Crystal record: CdHg2Te3 (P-3m1)

The starting structure is that of HgTe (Fm-3m), with 1/3 of the Hg replaced by Cd in one ordered arrangement.

How was it computed?
We optimised the atoms and lattice with plane-wave r2SCAN in our DFT code, keeping the symmetry. For comparison we relaxed it with PBEsol (our DFT code), the machine-learned potential MACE-MPA-0 and r2SCAN+rVV10 (our DFT code).

Computing times, on virtual CPUs of a shared AMD EPYC server
Method | k-points | One run
r2SCAN (our DFT code) | 10×10×4 | 53 s on 1 CPU
r2SCAN (VASP) | 10×10×4 | not given
PBEsol (our DFT code) | 10×10×4 | 33 s on 1 CPU
r2SCAN+rVV10 (our DFT code) | 10×10×4 | 36 s on 1 CPU
mBEEF (VASP) | 10×10×4 | not given
HSE06 (our DFT code) | 8×8×3 | 1.7 min on 6 CPUs
MACE-MPA-0 | n/a | under 1 s on 1 CPU
One run is the wall time to compute the 6-atom cell from scratch, at fixed geometry with those k-points, plus any analysis of its bands, orbitals and charges, which differs between methods.

A machine-learned potential finds that this structure, once disturbed, distorts and gains at least 109 meV per atom. The density of states is a broadened average over interpolated bands, and can be 20% or more from the value at the Fermi level itself.

Where are the atoms?
The crystal is trigonal (P-3m1). Its primitive cell in extended XYZ format, in Å:
6
Lattice="4.308 0 0 -2.154 3.7308 0 0 0 10.5526" pbc="T T T"
Cd 0 0 5.276
Te 2.154 1.244 7
Te 0 2.487 3.552
Te 0 0 0
Hg 0 2.487 8.811
Hg 2.154 1.244 1.741

What is known of its stability?
At 0 K, MACE-MPA-0 finds it unstable, with imaginary vibration at the zone centre (down to 39i cm⁻¹).

What does the calculation predict?
Formation energy (eV/atom): r2SCAN gives −0.158, PBEsol gives −0.125, MACE-MPA-0 gives −0.127, r2SCAN+rVV10 gives −0.166
Volume per atom (Å³): r2SCAN gives 28.27, PBEsol gives 27.07, MACE-MPA-0 gives 29.39, r2SCAN+rVV10 gives 27.65
Bulk modulus (GPa): PBEsol gives 58
Density of states at E_F (states/eV per atom): r2SCAN gives 0.50, PBEsol gives 0.50, r2SCAN+rVV10 gives 0.49

It has no band gap in r2SCAN, and the states at the Fermi level are mainly Te p. It has none in HSE06 either. With 13×13×5 k-points in place of 10×10×4, r2SCAN gives a density of states at E_F of 0.54 states/eV per atom.